Relaxed structures: Al2BN3

Hydrostatic pressure was applied to Al2BN3. The atoms and the lattice relaxed at each pressure.

Al2BN3 (P63mc), at 4 GPa, relaxed in r2SCAN (VASP):
{"group": "P6_3mc", "cell": {"a": 2.932, "c": 14.228}, "sites": [["Al", "2b", "1/3", "2/3", 0.3384], ["Al", "2b", "1/3", "2/3", 0.6597], ["B", "2b", "1/3", "2/3", 0.0074], ["N", "2b", "1/3", "2/3", 0.1136], ["N", "2b", "1/3", "2/3", 0.4705], ["N", "2b", "1/3", "2/3", 0.7903]]}

Al2BN3 (P63mc), at 4 GPa, relaxed in PBEsol (VASP):
{"group": "P6_3mc", "cell": {"a": 2.93, "c": 14.277}, "sites": [["Al", "2b", "1/3", "2/3", 0.3388], ["Al", "2b", "1/3", "2/3", 0.6599], ["B", "2b", "1/3", "2/3", 0.0071], ["N", "2b", "1/3", "2/3", 0.113], ["N", "2b", "1/3", "2/3", 0.471], ["N", "2b", "1/3", "2/3", 0.7902]]}

Al2BN3 (P63mc), at 8 GPa, relaxed in r2SCAN (VASP):
{"group": "P6_3mc", "cell": {"a": 2.916, "c": 14.167}, "sites": [["Al", "2b", "1/3", "2/3", 0.3385], ["Al", "2b", "1/3", "2/3", 0.6599], ["B", "2b", "1/3", "2/3", 0.0072], ["N", "2b", "1/3", "2/3", 0.1136], ["N", "2b", "1/3", "2/3", 0.4706], ["N", "2b", "1/3", "2/3", 0.7903]]}

Al2BN3 (P63mc), at 8 GPa, relaxed in PBEsol (VASP):
{"group": "P6_3mc", "cell": {"a": 2.913, "c": 14.215}, "sites": [["Al", "2b", "1/3", "2/3", 0.339], ["Al", "2b", "1/3", "2/3", 0.66], ["B", "2b", "1/3", "2/3", 0.0069], ["N", "2b", "1/3", "2/3", 0.1129], ["N", "2b", "1/3", "2/3", 0.4711], ["N", "2b", "1/3", "2/3", 0.7902]]}

Al2BN3 (P63mc), at 12 GPa, relaxed in r2SCAN (VASP):
{"group": "P6_3mc", "cell": {"a": 2.901, "c": 14.11}, "sites": [["Al", "2b", "1/3", "2/3", 0.3386], ["Al", "2b", "1/3", "2/3", 0.66], ["B", "2b", "1/3", "2/3", 0.007], ["N", "2b", "1/3", "2/3", 0.1135], ["N", "2b", "1/3", "2/3", 0.4706], ["N", "2b", "1/3", "2/3", 0.7903]]}

Al2BN3 (P63mc), at 12 GPa, relaxed in PBEsol (VASP):
{"group": "P6_3mc", "cell": {"a": 2.897, "c": 14.157}, "sites": [["Al", "2b", "1/3", "2/3", 0.3391], ["Al", "2b", "1/3", "2/3", 0.6601], ["B", "2b", "1/3", "2/3", 0.0067], ["N", "2b", "1/3", "2/3", 0.1129], ["N", "2b", "1/3", "2/3", 0.4711], ["N", "2b", "1/3", "2/3", 0.7902]]}
